Relaxed structures: InAlP2

Films of InAlP2 with (010) faces were cut to different thicknesses. Each has the bulk's composition, and bare surfaces. Indices refer to the conventional cell of the ordered crystal (Cm). On the hexagonal axes of the simpler crystal in which Al and In aren't told apart, (010) is of the type {11-20}. The in-plane lattice was held at the bulk's, and all atoms relaxed.

InAlP2 (Cm), relaxed in PBEsol (GPAW):
{"group": "Cm", "cell": {"a": 14.85, "b": 4.0, "c": 6.921, "beta": 117.73}, "sites": [["Al", "2a", 0.0031, 0, 0.3386], ["Al", "2a", 0.2466, 0.5, 0.4129], ["In", "2a", 0.2542, 0, 0.922], ["In", "2a", 0.4969, 0, 0.827], ["P", "2a", 0.1863, 0, 0.5092], ["P", "2a", 0.188, 0.5, 0.0331], ["P", "2a", 0.4287, 0.5, 0.5788], ["P", "2a", 0.4462, 0, 0.1283]]}

The (010) surface of InAlP2 (Cm), 4.0 Å film, relaxed in PBEsol (GPAW):
16
Lattice="13.1449 0 0 -0.006 6.9209 0 0 0 15.0002" pbc="T T F"
P 2.468 1.035 6.07
P 12.175 5.718 6.084
P 5.631 5.911 6.516
P 8.801 1.177 6.553
In 0.141 0.854 6.932
Al 3.388 6.102 7.1
In 9.997 6.029 7.241
Al 6.668 0.858 7.42
Al 0.092 4.318 7.58
In 3.427 2.569 7.759
Al 9.963 2.642 7.9
In 6.71 4.314 8.068
P 2.226 4.637 8.448
P 12.207 2.45 8.484
P 5.606 2.258 8.917
P 9.038 4.495 8.93

The (010) surface of InAlP2 (Cm), 6.0 Å film, relaxed in PBEsol (GPAW):
24
Lattice="13.1449 0 0 -0.006 6.9209 0 0 0 17.0004" pbc="T T F"
P 2.51 1.326 6.219
P 12.387 5.464 6.325
P 5.626 5.767 6.291
P 8.935 1.276 6.389
In 0.157 0.811 6.807
In 10.015 6.001 6.806
Al 6.723 0.791 6.919
Al 3.436 6.238 6.906
P 5.723 2.245 8.5
Al 9.669 2.161 8.5
In 3.152 2.32 8.5
P 12.138 2.359 8.5
P 8.944 4.444 8.5
In 6.409 4.715 8.5
Al 12.992 4.657 8.5
P 2.347 4.801 8.5
Al 6.723 0.791 10.082
Al 3.436 6.238 10.094
In 0.157 0.811 10.194
In 10.015 6.001 10.195
P 8.935 1.276 10.612
P 12.387 5.464 10.676
P 5.626 5.767 10.71
P 2.51 1.326 10.781

The (010) surface of InAlP2 (Cm), 8.0 Å film, relaxed in PBEsol (GPAW):
32
Lattice="13.1449 0 0 -0.006 6.9209 0 0 0 19.0007" pbc="T T F"
P 2.541 1.219 6.144
P 12.381 5.53 6.251
P 5.654 5.794 6.343
P 8.924 1.283 6.456
In 0.201 0.816 6.864
In 10.07 6.062 6.956
Al 3.466 6.201 6.999
Al 6.76 0.766 7.107
In 3.221 2.301 8.326
Al 13.057 4.632 8.33
P 12.154 2.399 8.427
Al 9.719 2.262 8.455
P 2.36 4.714 8.48
In 6.45 4.657 8.456
P 5.749 2.221 8.638
P 8.975 4.512 8.581
P 2.406 1.052 10.419
P 12.318 5.682 10.362
In 13.026 1.196 10.544
P 8.936 1.254 10.521
Al 3.144 5.722 10.545
P 5.579 5.859 10.574
Al 6.488 1.171 10.671
In 9.791 5.762 10.675
Al 0.185 4.226 11.894
In 3.5 2.601 12.045
Al 10.041 2.74 12.002
In 6.771 4.276 12.137
P 2.348 4.744 12.544
P 5.812 2.07 12.749
P 12.23 2.334 12.657
P 9.11 4.679 12.857

The (010) surface of InAlP2 (Cm), 10.0 Å film, relaxed in PBEsol (GPAW):
40
Lattice="13.1449 0 0 -0.006 6.9209 0 0 0 21.0009" pbc="T T F"
P 2.564 1.273 6.196
P 12.445 5.517 6.344
P 5.643 5.779 6.288
P 8.948 1.26 6.437
In 0.238 0.824 6.899
In 10.101 6.044 6.9
Al 6.765 0.746 7.025
Al 3.483 6.232 6.999
In 3.229 2.328 8.406
P 12.157 2.41 8.435
Al 13.081 4.639 8.448
In 6.454 4.664 8.416
P 5.765 2.231 8.537
Al 9.732 2.218 8.459
P 8.972 4.457 8.458
P 2.38 4.748 8.506
P 2.403 1.139 10.5
Al 6.548 1.152 10.5
P 8.971 1.194 10.5
In 13.01 1.176 10.5
P 12.349 5.636 10.5
In 9.805 5.694 10.5
Al 3.184 5.817 10.5
P 5.597 5.869 10.5
P 5.765 2.231 12.464
Al 9.732 2.218 12.542
P 8.972 4.457 12.543
P 2.38 4.748 12.495
In 3.229 2.328 12.595
P 12.157 2.41 12.565
Al 13.081 4.639 12.553
In 6.454 4.664 12.585
Al 6.765 0.746 13.976
Al 3.483 6.232 14.001
In 0.238 0.824 14.102
In 10.101 6.044 14.1
P 8.948 1.26 14.564
P 12.445 5.517 14.657
P 5.643 5.779 14.713
P 2.564 1.273 14.805
